Relaxed structures: GeBi2Se2Te2

In a sheet of GeBi2Se2Te2, every Bi atom was replaced by Sc or Sb. Each began in the structure of GeBi2Se2Te2, and the atoms and the in-plane lattice relaxed within its symmetry.

A sheet of GeBi2Se2Te2, relaxed in PBEsol (GPAW):
7
Lattice="4.1355 0 0 -2.0677 3.5814 0 0 0 23.8898" pbc="T T F"
Te 0 0 6.532
Bi 0 2.388 8.361
Te 2.068 1.194 10.5
Bi 0 0 12.623
Se 0 2.388 14.208
Ge 2.068 1.194 16.168
Se 0 0 17.333

A sheet of GeSc2Se2Te2, relaxed in PBEsol (GPAW):
7
Lattice="3.913 0 0 -1.9565 3.3888 0 0 0 23.2607" pbc="T T F"
Te 0 0 6.566
Sc 0 2.259 8.192
Te 1.957 1.13 10.123
Sc 0 0 12.035
Se 0 2.259 13.375
Ge 1.957 1.13 15.85
Se 0 0 17.155
